AuGaTe2 (P4/mmm)

AuGaTe2 was built from AuGaSe2 (Pmn21; itself made from GeSe by substitution) by replacing Se by Te, then rearranging the Ga and Au atoms into a pattern of space group P4/mmm.

The geometry is from PBE (VASP, 450 eV cutoff) under symmetry constraints. Values from the machine-learned potential SevenNet-l3i5 follow a separate relaxation.

Computing times, on virtual CPUs of a shared server
Method | k-points | One run
PBE (VASP) | 5×5×3 | 2.7 min on 2 CPUs
MS2 (VASP) | 5×5×3 | 5 min on 6 CPUs
SevenNet-l3i5 | n/a | under 1 s on 1 CPU
One run is the wall time to compute the 16-atom cell from scratch, at fixed geometry with those k-points, plus any analysis of its bands, orbitals and charges, which differs between methods.

A machine-learned potential finds that this structure, once disturbed, distorts and gains at least 12 meV per atom. The density of states is a broadened average over interpolated bands, and can be 20% or more from the value at the Fermi level itself.

Formation energy (eV/atom): PBE gives −0.141, SevenNet-l3i5 gives −0.130
Volume per atom (Å³): PBE gives 24.93, SevenNet-l3i5 gives 25.19
Bulk modulus (GPa): SevenNet-l3i5 gives 57
Density of states within 0.4 eV of E_F (states/eV per atom): PBE gives 0.43

It has no band gap in PBE.

At 0 K, SevenNet-l3i5 finds it unstable, with imaginary vibration in a supercell of 64 atoms (down to 62i cm⁻¹).

data_AuGaTe2
_symmetry_space_group_name_H-M 'P4/mmm'
_symmetry_Int_Tables_number 123
_cell_length_a 5.844
_cell_length_b 5.844
_cell_length_c 11.678
_cell_angle_alpha 90
_cell_angle_beta 90
_cell_angle_gamma 90
loop_
_atom_site_label
_atom_site_fract_x
_atom_site_fract_y
_atom_site_fract_z
Ga1 0 0.5 0
Ga2 0.5 0.5 0.2519
Au1 0 0 0.2479
Te1 0 0.5 0.2501
Te2 0.5 0.5 0
Te3 0 0 0
Te4 0 0 0.5
Te5 0.5 0.5 0.5
Au2 0 0.5 0.5